Relaxed structures: FeSi2

In FeSi2, one Si atom in 16 was replaced by In, Pb or Bi. All runs used one cell of 24 atoms, in which the atoms and the lattice relaxed.

In substituting for Si in FeSi2 (P4/mmm), 1 in 16, relaxed in r2SCAN:
{"group": "I4mm", "cell": {"a": 7.642, "c": 10.385}, "sites": [["Fe", "8d", 0, 0.25, 0.2457], ["Fe", "8d", 0, 0.2573, 0.7592], ["In", "2a", 0, 0, 0.5969], ["Si", "2a", 0, 0, 0.1118], ["Si", "2a", 0, 0, 0.3663], ["Si", "2a", 0, 0, 0.8848], ["Si", "4b", 0, 0.5, 0.116], ["Si", "4b", 0, 0.5, 0.3881], ["Si", "8c", 0.2479, 0.2479, 0.1166], ["Si", "8c", 0.249, 0.249, 0.3865]]}

In substituting for Si in FeSi2 (P4/mmm), 1 in 16, relaxed in PBEsol:
{"group": "I4mm", "cell": {"a": 7.627, "c": 10.385}, "sites": [["Fe", "8d", 0, 0.2502, 0.2454], ["Fe", "8d", 0, 0.2571, 0.7595], ["In", "2a", 0, 0, 0.5966], ["Si", "2a", 0, 0, 0.1113], ["Si", "2a", 0, 0, 0.3662], ["Si", "2a", 0, 0, 0.8849], ["Si", "4b", 0, 0.5, 0.1156], ["Si", "4b", 0, 0.5, 0.3885], ["Si", "8c", 0.248, 0.248, 0.1163], ["Si", "8c", 0.2489, 0.2489, 0.387]]}

In substituting for Si in FeSi2 (P4/mmm), 1 in 16, relaxed in HSE06:
{"group": "I4mm", "cell": {"a": 7.587, "c": 10.365}, "sites": [["Fe", "8d", 0, 0.2497, 0.2461], ["Fe", "8d", 0, 0.2572, 0.7588], ["In", "2a", 0, 0, 0.5964], ["Si", "2a", 0, 0, 0.1116], ["Si", "2a", 0, 0, 0.3664], ["Si", "2a", 0, 0, 0.8841], ["Si", "4b", 0, 0.5, 0.1166], ["Si", "4b", 0, 0.5, 0.3877], ["Si", "8c", 0.2478, 0.2478, 0.117], ["Si", "8c", 0.2493, 0.2493, 0.3863]]}

Pb substituting for Si in FeSi2 (P4/mmm), 1 in 16, relaxed in r2SCAN:
{"group": "I4mm", "cell": {"a": 7.678, "c": 10.389}, "sites": [["Fe", "8d", 0, 0.2501, 0.2469], ["Fe", "8d", 0, 0.2571, 0.7593], ["Pb", "2a", 0, 0, 0.5938], ["Si", "2a", 0, 0, 0.112], ["Si", "2a", 0, 0, 0.3596], ["Si", "2a", 0, 0, 0.886], ["Si", "4b", 0, 0.5, 0.1164], ["Si", "4b", 0, 0.5, 0.3885], ["Si", "8c", 0.2437, 0.2437, 0.1168], ["Si", "8c", 0.2494, 0.2494, 0.8866]]}

Pb substituting for Si in FeSi2 (P4/mmm), 1 in 16, relaxed in PBEsol:
{"group": "I4mm", "cell": {"a": 7.668, "c": 10.379}, "sites": [["Fe", "8d", 0, 0.2505, 0.2468], ["Fe", "8d", 0, 0.257, 0.7594], ["Pb", "2a", 0, 0, 0.5935], ["Si", "2a", 0, 0, 0.1114], ["Si", "2a", 0, 0, 0.3594], ["Si", "2a", 0, 0, 0.886], ["Si", "4b", 0, 0.5, 0.1161], ["Si", "4b", 0, 0.5, 0.389], ["Si", "8c", 0.2437, 0.2437, 0.1165], ["Si", "8c", 0.2496, 0.2496, 0.8871]]}

Pb substituting for Si in FeSi2 (P4/mmm), 1 in 16, relaxed in HSE06:
{"group": "I4mm", "cell": {"a": 7.601, "c": 10.394}, "sites": [["Fe", "8d", 0, 0.2497, 0.2471], ["Fe", "8d", 0, 0.257, 0.759], ["Pb", "2a", 0, 0, 0.5934], ["Si", "2a", 0, 0, 0.1113], ["Si", "2a", 0, 0, 0.3604], ["Si", "2a", 0, 0, 0.8856], ["Si", "4b", 0, 0.5, 0.1165], ["Si", "4b", 0, 0.5, 0.3886], ["Si", "8c", 0.2437, 0.2437, 0.1167], ["Si", "8c", 0.2494, 0.2494, 0.8869]]}

Bi substituting for Si in FeSi2 (P4/mmm), 1 in 16, spin-polarized, relaxed in r2SCAN:
{"group": "I4mm", "cell": {"a": 7.785, "c": 10.307}, "sites": [["Bi", "2a", 0, 0, 0.6007], ["Fe", "8d", 0, 0.2453, 0.2474], ["Fe", "8d", 0, 0.2641, 0.7575], ["Si", "2a", 0, 0, 0.1116], ["Si", "2a", 0, 0, 0.3594], ["Si", "2a", 0, 0, 0.8841], ["Si", "4b", 0, 0.5, 0.1177], ["Si", "4b", 0, 0.5, 0.3886], ["Si", "8c", 0.2417, 0.2417, 0.1178], ["Si", "8c", 0.249, 0.249, 0.8852]]}

Bi substituting for Si in FeSi2 (P4/mmm), 1 in 16, spin-polarized, relaxed in PBEsol:
{"group": "I4mm", "cell": {"a": 7.692, "c": 10.365}, "sites": [["Bi", "2a", 0, 0, 0.596], ["Fe", "8d", 0, 0.2506, 0.2476], ["Fe", "8d", 0, 0.2567, 0.7584], ["Si", "2a", 0, 0, 0.1119], ["Si", "2a", 0, 0, 0.3571], ["Si", "2a", 0, 0, 0.8867], ["Si", "4b", 0, 0.5, 0.1162], ["Si", "4b", 0, 0.5, 0.3889], ["Si", "8c", 0.2415, 0.2415, 0.1165], ["Si", "8c", 0.2494, 0.2494, 0.887]]}

Bi substituting for Si in FeSi2 (P4/mmm), 1 in 16, spin-polarized, relaxed in r2SCAN+rVV10:
{"group": "I4mm", "cell": {"a": 7.764, "c": 10.297}, "sites": [["Bi", "2a", 0, 0, 0.6005], ["Fe", "8d", 0, 0.2455, 0.2476], ["Fe", "8d", 0, 0.2636, 0.7574], ["Si", "2a", 0, 0, 0.1115], ["Si", "2a", 0, 0, 0.3596], ["Si", "2a", 0, 0, 0.8842], ["Si", "4b", 0, 0.5, 0.1175], ["Si", "4b", 0, 0.5, 0.3886], ["Si", "8c", 0.2418, 0.2418, 0.1177], ["Si", "8c", 0.249, 0.249, 0.8853]]}
